Relaxed structures: KAlSiO4

In KAlSiO4, every Si atom was replaced by Ge or Sn. Each began in the structure of KAlSiO4, and the atoms and the lattice relaxed within its symmetry.

KAlSiO4 (P31c), relaxed in rSCAN (VASP):
{"group": "P31c", "cell": {"a": 5.141, "c": 8.762}, "sites": [["Al", "2b", "1/3", "2/3", 0.0597], ["K", "2a", 0, 0, 0.2524], ["O", "2b", "1/3", "2/3", 0.2574], ["O", "6c", 0.0147, 0.6237, 0.4999], ["Si", "2b", "1/3", "2/3", 0.4418]]}

KAlGeO4 (P31c), unstable to distortion according to a learned potential, relaxed in r2SCAN (VASP):
{"group": "P31c", "cell": {"a": 5.238, "c": 9.046}, "sites": [["Al", "2b", "1/3", "2/3", 0.0604], ["Ge", "2b", "1/3", "2/3", 0.444], ["K", "2a", 0, 0, 0.2499], ["O", "2b", "1/3", "2/3", 0.2519], ["O", "6c", 0.0003, 0.6341, 0.5016]]}

KAlGeO4 (P31c), unstable to distortion according to a learned potential, relaxed in rSCAN (VASP):
{"group": "P31c", "cell": {"a": 5.239, "c": 9.064}, "sites": [["Al", "2b", "1/3", "2/3", 0.0604], ["Ge", "2b", "1/3", "2/3", 0.4442], ["K", "2a", 0, 0, 0.2495], ["O", "2b", "1/3", "2/3", 0.2513], ["O", "6c", 0.0014, 0.6368, 0.0019]]}

KAlSnO4 (P31c), unstable to distortion according to a learned potential, relaxed in PBEsol (VASP):
{"group": "P31c", "cell": {"a": 5.441, "c": 9.495}, "sites": [["Al", "2b", "1/3", "2/3", 0.0632], ["K", "2a", 0, 0, 0.2327], ["O", "2b", "1/3", "2/3", 0.2464], ["O", "6c", 0.0232, 0.6634, 0.0064], ["Sn", "2b", "1/3", "2/3", 0.4496]]}

KAlSnO4 (P31c), unstable to distortion according to a learned potential, relaxed in rSCAN (VASP):
{"group": "P31c", "cell": {"a": 5.429, "c": 9.461}, "sites": [["Al", "2b", "1/3", "2/3", 0.0632], ["K", "2a", 0, 0, 0.234], ["O", "2b", "1/3", "2/3", 0.2462], ["O", "6c", 0.023, 0.66, 0.0062], ["Sn", "2b", "1/3", "2/3", 0.4489]]}

KAlGeO4 (P31c), held on the lattice of KAlSiO4, relaxed in r2SCAN (VASP):
{"group": "P31c", "cell": {"a": 5.151, "c": 8.775}, "sites": [["Al", "2b", "1/3", "2/3", 0.0575], ["Ge", "2b", "1/3", "2/3", 0.4468], ["K", "2a", 0, 0, 0.2501], ["O", "2b", "1/3", "2/3", 0.2515], ["O", "6c", 0, 0.6472, 0.0017]]}

KAlGeO4 (P31c), held on the lattice of KAlSiO4, relaxed in PBEsol (VASP):
{"group": "P31c", "cell": {"a": 5.158, "c": 8.804}, "sites": [["Al", "2b", "1/3", "2/3", 0.0572], ["Ge", "2b", "1/3", "2/3", 0.4468], ["K", "2a", 0, 0, 0.2502], ["O", "2b", "1/3", "2/3", 0.2516], ["O", "6c", 0.0006, 0.6497, 0.5017]]}

KAlGeO4 (P31c), held on the lattice of KAlSiO4, relaxed in rSCAN (VASP):
{"group": "P31c", "cell": {"a": 5.141, "c": 8.762}, "sites": [["Al", "2b", "1/3", "2/3", 0.057], ["Ge", "2b", "1/3", "2/3", 0.4475], ["K", "2a", 0, 0, 0.2502], ["O", "2b", "1/3", "2/3", 0.2507], ["O", "6c", 0.002, 0.652, 0.0019]]}
